SrMn2As2O8 (R-3)

The starting structure is that of BaNi2As2O8 (R-3), with Ni replaced by Mn, and Ba replaced by Sr.

Method
VASP relaxed the atoms and the lattice in PBE+U, with PBE PAW potentials (O, Mn_pv, As, Sr_sv), a 520 eV cutoff, Gaussian smearing of 0.05 eV, U = 3.9 eV on Mn d and 5×5×5 k-points along the computed cell's own vectors. r2SCAN was run once at that geometry, with no U, from the same starting spins. The spins are collinear and spin–orbit coupling is left out, so no moment has an orbital part. An atom's moment is the part within a sphere round it, so the atoms' moments needn't add up to the cell's. In a test, such moments on V to Ni lay typically 0.2 to 0.4 μB from measured ordered moments. In a test, a search of spin orders like the one below ended with antiparallel spins for three in four known antiferromagnets, and with parallel ones for seven in eight ferromagnets.

Computing times, on virtual CPUs of a shared server
Method | k-points | Work | Runs | Total CPU time
PBE+U (VASP) | 5×5×5 | 1 cell of 13 atoms, relaxed | 7 | 2.3 h
r2SCAN (VASP) | 5×5×5 | 1 cell of 13 atoms, fixed geometry | 1 | 15 min
A total includes any relaxation, mostly from another method's geometry, and further runs for band edges, spin states, other properties or references, whose cells and meshes can differ.

The PBE+U formation energy is against the pure elements, each relaxed by the same method but with no U on Mn. It includes the fitted corrections of Wang et al. (2021) that the Materials Project uses: −0.687 eV for each O and −1.668 eV for each Mn. In a test on known compounds, such values lay typically 0.05 eV per atom from measured enthalpies, and over 0.18 in one case of ten. It doesn't show whether the crystal is stable against other compounds.

Structure
The crystal is trigonal (R-3). Its 13-atom cell in POSCAR format:
SrMn2As2O8
1.0
-5.1984 0 0
2.5992 -4.502 0
2.5992 1.5007 7.4239
O Mn As Sr
8 2 2 1
Direct
0.317 0.1585 0.4755
0.683 0.8415 0.5245
0.915 0.6411 0.8282
0.1871 0.2739 0.8282
0.5543 0.9133 0.8282
0.085 0.3589 0.1718
0.8129 0.7261 0.1718
0.4457 0.0867 0.1718
0.3522 0.6761 0.0283
0.6478 0.3239 0.9717
0.8344 0.9172 0.7516
0.1656 0.0828 0.2484
0 0.5 0.5

Spin moments in μB, in the same order of atoms:
PBE+U: 0.00 0.00 0.00 0.00 0.00 0.00 0.00 0.00 4.61 −4.61 0.00 0.00 0.00
r2SCAN: 0.00 0.00 0.00 0.00 0.00 0.00 0.00 0.00 4.52 −4.52 0.00 0.00 0.00

Results
Net spin moment of the 13-atom cell: PBE+U gives 0.00 μB, r2SCAN gives 0.00 μB
Formation energy: PBE+U gives −2.172 eV/atom
Volume: PBE+U gives 13.36 Å³ per atom

In PBE+U the state given has antiparallel spins that cancel, and a gap at the computed k-points. Its spins started with sizes of 5 μB on Mn. The crystal was first relaxed from a start with parallel spins, and two other patterns of signs were then tried at that geometry. The lower lay 46 meV per atom of Mn below the first state, so it was relaxed in its turn and is the one given. The first had parallel spins, with a net moment of 10.00 μB for this cell. An order that wasn't tried may lie lower. The relaxation kept the symmetry of the atoms and their starting spins. Any distortions of under 0.02 Å were then averaged out.